Relaxed structures: La2CoGe2

In La2CoGe2, one La atom in 12 (11-fold site) was replaced by Y or Ce. All runs used one cell of 30 atoms, in which the atoms and the lattice relaxed.

La2CoGe2 (C2/m), relaxed in HSE06:
{"group": "C2/m", "cell": {"a": 11.238, "b": 4.174, "c": 11.167, "beta": 117.72}, "sites": [["Co", "4i", 0.048, 0.5, 0.7981], ["Ge", "4i", 0.0444, 0, 0.9127], ["Ge", "4i", 0.1108, 0.5, 0.6202], ["La", "4i", 0.0992, 0, 0.3897], ["La", "4i", 0.2056, 0.5, 0.1412]]}

Y substituting for La (11-fold site) in La2CoGe2 (C2/m), 1 in 12, relaxed in r2SCAN:
30
Lattice="5.5847 -6.2861 -0.0054 -5.5847 -6.2861 0.0054 5.1478 0 -9.821" pbc="T T T"
Ge 4.175 -8.351 -8.979
Ge 4.175 -4.221 -8.979
Ge 9.804 -6.286 -8.936
La 1.118 -8.402 -8.431
La 6.706 -6.286 -8.431
La 1.118 -4.17 -8.431
Co 3.627 -10.465 -7.865
Co 3.611 -6.286 -7.894
Co 3.627 -2.107 -7.865
Ge 1.977 -10.498 -6.097
Ge 1.982 -6.286 -6.121
Ge 1.977 -2.074 -6.097
La 4.261 -8.395 -5.969
La 4.261 -4.177 -5.969
La -1.298 -6.286 -5.922
La 0.878 -8.386 -3.878
La 0.878 -4.186 -3.878
La 6.482 -6.286 -3.843
Ge 3.208 -10.501 -3.666
Ge 3.178 -6.286 -3.718
Ge 3.208 -2.071 -3.666
Co 1.472 -6.286 -2
Co 1.556 -10.48 -1.931
Co 1.556 -2.092 -1.931
La 4.007 -8.382 -1.398
Y -1.576 -6.286 -1.367
La 4.007 -4.191 -1.398
Ge 0.909 -8.357 -0.903
Ge -4.576 -6.286 -0.85
Ge 0.909 -4.215 -0.903

Y substituting for La (11-fold site) in La2CoGe2 (C2/m), 1 in 12, relaxed in PBEsol:
30
Lattice="5.5181 -6.1992 -0.0398 -5.5181 -6.1992 0.0398 5.1469 0 -9.7022" pbc="T T T"
Ge 4.195 -8.237 -8.863
Ge 4.195 -4.161 -8.863
Ge 9.763 -6.199 -8.847
La 1.182 -8.294 -8.304
La 6.708 -6.199 -8.35
La 1.182 -4.104 -8.304
Co 3.642 -10.319 -7.765
Co 3.618 -6.199 -7.798
Co 3.642 -2.08 -7.765
Ge 1.994 -10.363 -6.012
Ge 1.991 -6.199 -6.043
Ge 1.994 -2.035 -6.012
La 4.276 -8.276 -5.878
La 4.276 -4.122 -5.878
La -1.208 -6.199 -5.786
La 0.866 -8.279 -3.861
La 0.866 -4.119 -3.861
La 6.402 -6.199 -3.839
Ge 3.163 -6.199 -3.682
Ge 3.197 -10.356 -3.628
Ge 3.197 -2.042 -3.628
Co 1.456 -6.199 -1.986
Co 1.54 -10.335 -1.906
Co 1.54 -2.064 -1.906
La 3.938 -8.261 -1.399
La 3.938 -4.137 -1.399
Y -1.573 -6.199 -1.347
Ge 0.878 -8.243 -0.91
Ge 0.878 -4.155 -0.91
Ge -4.532 -6.199 -0.802

Y substituting for La (11-fold site) in La2CoGe2 (C2/m), 1 in 12, relaxed in HSE06:
30
Lattice="5.5907 -6.244 -0.0223 -5.5907 -6.244 0.0223 5.1829 0 -9.861" pbc="T T T"
Ge 4.21 -8.293 -9.031
Ge 9.841 -6.244 -9.015
Ge 4.21 -4.195 -9.031
La 1.147 -8.348 -8.461
La 6.746 -6.244 -8.477
La 1.147 -4.14 -8.461
Co 3.599 -10.396 -7.875
Co 3.582 -6.244 -7.9
Co 3.599 -2.092 -7.875
Ge 1.976 -10.424 -6.1
Ge 1.984 -6.244 -6.128
Ge 1.976 -2.064 -6.1
La 4.272 -8.338 -6.029
La -1.301 -6.244 -5.983
La 4.272 -4.15 -6.029
La 0.905 -8.322 -3.853
La 0.905 -4.166 -3.853
Ge 3.215 -6.244 -3.751
La 6.514 -6.244 -3.835
Ge 3.236 -10.424 -3.708
Ge 3.236 -2.064 -3.708
Co 1.611 -10.412 -1.964
Co 1.537 -6.244 -2.021
Co 1.611 -2.076 -1.964
La 4.019 -8.326 -1.407
Y -1.578 -6.244 -1.358
La 4.019 -4.162 -1.407
Ge 0.92 -8.304 -0.886
Ge 0.92 -4.184 -0.886
Ge -4.586 -6.244 -0.817
